Relaxed structures: Cd2SSe

In Cd2SSe, every Cd atom was replaced by Zn or Hg. Each began in the structure of Cd2SSe, and the atoms and the lattice relaxed within its symmetry.

Cd2SSe (Cm), relaxed in PBE (VASP):
{"group": "Cm", "cell": {"a": 22.299, "b": 4.292, "c": 7.0, "beta": 90.0}, "sites": [["Cd", "2a", 0.0588, 0.5, 0.9917], ["Cd", "2a", 0.1116, 0, 0.5099], ["Cd", "2a", 0.2228, 0, 0.991], ["Cd", "2a", 0.2808, 0.5, 0.5098], ["Cd", "2a", 0.3852, 0.5, 0.0084], ["Cd", "2a", 0.4407, 0, 0.4926], ["S", "2a", 0.1128, 0, 0.8773], ["S", "2a", 0.2771, 0.5, 0.878], ["S", "2a", 0.388, 0.5, 0.3766], ["Se", "2a", 0.0547, 0.5, 0.3749], ["Se", "2a", 0.2237, 0, 0.3755], ["Se", "2a", 0.4437, 0, 0.8762]]}

Zn2SSe (Cm), relaxed in PBE (VASP):
{"group": "Cm", "cell": {"a": 20.508, "b": 3.949, "c": 6.479, "beta": 90.01}, "sites": [["S", "2a", 0.1122, 0, 0.6245], ["S", "2a", 0.2229, 0, 0.1236], ["S", "2a", 0.387, 0.5, 0.1235], ["Se", "2a", 0.0564, 0.5, 0.1245], ["Se", "2a", 0.2762, 0.5, 0.6251], ["Se", "2a", 0.4453, 0, 0.6252], ["Zn", "2a", 0.0599, 0.5, 0.5075], ["Zn", "2a", 0.1152, 0, 0.9901], ["Zn", "2a", 0.2187, 0, 0.4893], ["Zn", "2a", 0.2771, 0.5, 0.0096], ["Zn", "2a", 0.3884, 0.5, 0.4876], ["Zn", "2a", 0.4406, 0, 0.0075]]}

Hg2SSe (Cm), held on the lattice of Cd2SSe, relaxed in PBE (VASP):
{"group": "Cm", "cell": {"a": 22.3, "b": 4.292, "c": 7.0, "beta": 90.0}, "sites": [["Hg", "2a", 0.0594, 0.5, 0.5077], ["Hg", "2a", 0.1145, 0, 0.9916], ["Hg", "2a", 0.2193, 0, 0.4888], ["Hg", "2a", 0.2772, 0.5, 0.0087], ["Hg", "2a", 0.3885, 0.5, 0.4909], ["Hg", "2a", 0.441, 0, 0.0094], ["S", "2a", 0.1121, 0, 0.623], ["S", "2a", 0.2229, 0, 0.1208], ["S", "2a", 0.3872, 0.5, 0.1228], ["Se", "2a", 0.0561, 0.5, 0.1239], ["Se", "2a", 0.2763, 0.5, 0.6243], ["Se", "2a", 0.4455, 0, 0.6258]]}
